Monoclinic K4NiFe2O6 from first principles

The starting structure is that of K4Ni3O6 (C2/m), with the Ni on one of its sites replaced by Fe.

Method
VASP relaxed the atoms and the lattice in PBE+U, with PBE PAW potentials (O, K_sv, Fe_pv, Ni_pv), a 520 eV cutoff, Gaussian smearing of 0.05 eV, U = 5.3 eV on Fe d, U = 6.2 eV on Ni d and 4×3×3 k-points along the computed cell's own vectors. r2SCAN was run once at that geometry, with no U, from the same starting spins. The spins are collinear and spin–orbit coupling is left out, so no moment has an orbital part. An atom's moment is the part within a sphere round it, so the atoms' moments needn't add up to the cell's. In a test, such moments on V to Ni lay typically 0.2 to 0.4 μB from measured ordered moments. In a test, a search of spin orders like the one below ended with antiparallel spins for three in four known antiferromagnets, and with parallel ones for seven in eight ferromagnets.

Computing times, on virtual CPUs of a shared Intel Xeon server
Method | k-points | Work | Runs | Total CPU time
PBE+U (VASP) | 4×3×3 | 1 cell of 26 atoms, relaxed | 27 | 64 h
r2SCAN (VASP) | 4×3×3 | 1 cell of 26 atoms, fixed geometry | 1 | 1.7 h
A total includes any relaxation, mostly from another method's geometry, and further runs for band edges, spin states, other properties or references, whose cells and meshes can differ.

The PBE+U formation energy is against the pure elements, each relaxed by the same method but with no U on Fe or Ni. It includes the fitted corrections of Wang et al. (2021) that the Materials Project uses: −0.687 eV for each O, −2.256 eV for each Fe and −2.541 eV for each Ni. In a test on known compounds, such values lay typically 0.05 eV per atom from measured enthalpies, and over 0.18 in one case of ten. It doesn't show whether the crystal is stable against other compounds.

Results
Net spin moment of the 26-atom cell: PBE+U gives 0.00 μB, r2SCAN gives 0.00 μB
Formation energy: PBE+U gives −1.546 eV/atom
Volume: PBE+U gives 17.54 Å³ per atom

In PBE+U the state given has antiparallel spins that cancel, and a gap at the computed k-points. Its spins started with sizes of 5 μB on Fe. The cell was doubled to hold this order. The crystal was first relaxed from a start with parallel spins, and two other patterns of signs were then tried at that geometry. The lower lay 13 meV per atom of Fe below the first state, so it was relaxed in its turn and is the one given. The first had parallel spins, with a net moment of 12.00 μB for this cell. An order that wasn't tried may lie lower. The same was done from high starting moments on Ni, which ended 2 meV per atom higher, with up to 1.7 μB on Ni. The relaxation kept the symmetry of the atoms and their starting spins. Any distortions of under 0.02 Å were then averaged out.

Structure
The crystal is monoclinic (C2/m). Its 26-atom cell in fractional coordinates:
a, b, c = 6.226, 8.013, 9.14 Å; α, β, γ = 90.82°, 90°, 90°
O 0.7024 0.1629 0.5629
O 0.2976 0.1629 0.5629
O 0.2976 0.8371 0.4371
O 0.7024 0.8371 0.4371
O 0.6998 0.5 0.5
O 0.3002 0.5 0.5
O 0.2024 0.1629 0.0629
O 0.7976 0.1629 0.0629
O 0.7976 0.8371 0.9371
O 0.2024 0.8371 0.9371
O 0.1998 0.5 0
O 0.8002 0.5 0
K 0 0.6291 0.3294
K 0 0.3709 0.6706
K 0 0.0947 0.3445
K 0 0.9053 0.6555
K 0.5 0.6291 0.8294
K 0.5 0.3709 0.1706
K 0.5 0.0947 0.8445
K 0.5 0.9053 0.1555
Fe 0 0.3281 0.0316
Fe 0 0.6719 0.9684
Fe 0.5 0.3281 0.5316
Fe 0.5 0.6719 0.4684
Ni 0 0 0
Ni 0.5 0 0.5

Spin moments in μB, in the same order of atoms:
PBE+U: 0.00 0.00 0.00 0.00 0.00 0.00 0.00 0.00 0.00 0.00 0.00 0.00 0.00 0.00 0.00 0.00 0.00 0.00 0.00 0.00 2.98 −2.98 −2.98 2.98 0.00 0.00
r2SCAN: −0.06 −0.06 0.06 0.06 0.00 0.00 0.06 0.06 −0.06 −0.06 0.00 0.00 0.00 0.00 0.00 0.00 0.00 0.00 0.00 0.00 2.72 −2.72 −2.72 2.72 0.00 0.00